Relaxed structures: PbTiO3

One point defect at a time was put into strained PbTiO3: O vacancy (2-fold site); Pb vacancy. The perfect cell has 30 atoms. Its lattice was held, and the atoms relaxed.

PbTiO3 (P4mm), under +0.5% of biaxial strain in the (001) plane, relaxed in PBE (VASP):
{"group": "P4mm", "cell": {"a": 3.861, "c": 4.71}, "sites": [["O", "1a", 0, 0, 0.0337], ["O", "2c", 0, 0.5, 0.5126], ["Pb", "1b", 0.5, 0.5, 0.8466], ["Ti", "1a", 0, 0, 0.4043]]}

A neutral O vacancy (2-fold site) in PbTiO3 (P4mm), under +0.5% of biaxial strain in the (001) plane, 30-atom cell, relaxed in PBE (VASP):
29
Lattice="3.861 -3.861 4.71 3.861 3.861 4.71 -7.722 -3.861 4.71" pbc="T T T"
Pb 0.007 -0.2 0.784
O 1.899 -0.039 2.322
Ti -2.071 -1.93 2.796
Ti 2.053 -1.93 2.84
Ti 1.891 1.93 2.78
O 1.871 1.93 4.525
O -1.89 -1.93 4.552
O 1.746 -1.93 4.558
Pb -3.851 -3.847 5.431
Pb -0.017 -3.822 5.352
Pb -0.017 -0.039 5.352
Pb 3.868 0.2 5.494
O 0.018 -1.93 6.949
O -1.919 -3.86 7.006
O 1.962 -3.902 7.021
O -3.872 -1.93 7.014
O 3.856 -1.93 7.033
O -1.919 -0.001 7.006
O 1.962 0.041 7.021
O 5.76 0.039 7.032
Ti -1.909 -1.93 7.496
Ti 1.949 -1.93 7.476
Ti -1.914 -5.791 7.556
O -1.84 -1.93 9.242
O 1.901 -1.93 9.218
O -1.822 -5.791 9.292
Pb 0.01 -3.875 10.141
O 3.835 -1.93 11.714
O 0.036 -1.93 11.763

A neutral Pb vacancy in PbTiO3 (P4mm), under +0.5% of biaxial strain in the (001) plane, 30-atom cell, relaxed in PBE (VASP):
29
Lattice="3.861 -3.861 4.71 3.861 3.861 4.71 -7.722 -3.861 4.71" pbc="T T T"
Ti -1.889 -1.883 2.754
Ti 1.868 -1.877 2.817
Ti 1.868 1.877 2.817
O -1.969 -1.891 4.517
O 1.806 -1.809 4.566
O 1.806 1.809 4.566
Pb -3.926 -3.861 5.444
Pb 0.077 -3.861 5.381
Pb 0.02 0 5.435
Pb 3.86 0 5.457
O -1.926 -3.861 6.929
O -0.016 -1.936 6.92
O 1.853 -3.861 7.039
O -3.843 -1.941 7.021
O 1.866 0 6.964
O -5.731 -3.861 7.053
O 3.853 -1.842 7.094
O -1.914 0 7.078
O 3.853 1.842 7.094
Ti -1.906 -5.766 7.511
Ti -1.906 -1.956 7.511
Ti 1.972 -1.978 7.464
O -1.755 -5.632 9.249
O -1.755 -2.09 9.249
O 1.892 -1.97 9.226
Pb -0.027 -3.861 10.235
O 3.845 -1.925 11.63
O -1.892 -3.861 11.721
O 0.018 -1.92 11.731
